Computed properties of RhIrO4 (Cmmm)

The starting structure is that of IrO2 (P4_2/mnm), with half of the Ir replaced by Rh in one ordered arrangement.

PBEsol: plane-wave DFT, gave the structure
MACE-MPA-0: machine-learned potential, relaxed for itself

Computing times, on virtual CPUs of a shared Intel Xeon (Granite Rapids) server
Method | k-points | One run
PBEsol | 9×9×13 | 47 s on 1 CPU
r2SCAN | 9×9×13 | 96 s on 1 CPU
MACE-MPA-0 | n/a | under 1 s on 1 CPU
One run is the wall time to compute the 6-atom cell from scratch, at fixed geometry with those k-points, plus any analysis of its bands, orbitals and charges, which differs between methods.

The density of states is a broadened average over interpolated bands, and can be 20% or more from the value at the Fermi level itself. The k-mesh alone can make changes of about 3% in the density of states, so its trend here is hardly resolved.

Property | PBEsol | MACE-MPA-0
Formation energy (eV/atom) | −0.912 | −0.953
Volume per atom (Å³) | 10.39 | 11.04
Bulk modulus (GPa) | 280 | 219
Density of states at E_F (states/eV per atom) | 0.50 | n/a
Shear modulus (GPa) | 104 | 73
Highest phonon at Γ (cm⁻¹) | 751 | 631

It has no band gap in PBEsol, and the states at the Fermi level are mainly O p, Ir d and Rh d.

At 0 K, PBEsol finds no imaginary vibration at the zone centre.

data_RhIrO4
_symmetry_space_group_name_H-M 'Cmmm'
_symmetry_Int_Tables_number 65
_cell_length_a 6.297
_cell_length_b 6.351
_cell_length_c 3.117
_cell_angle_alpha 90
_cell_angle_beta 90
_cell_angle_gamma 90
loop_
_atom_site_label
_atom_site_fract_x
_atom_site_fract_y
_atom_site_fract_z
O1 0.3054 0 0
O2 0 0.1903 0.5
Rh1 0 0.5 0.5
Ir1 0 0 0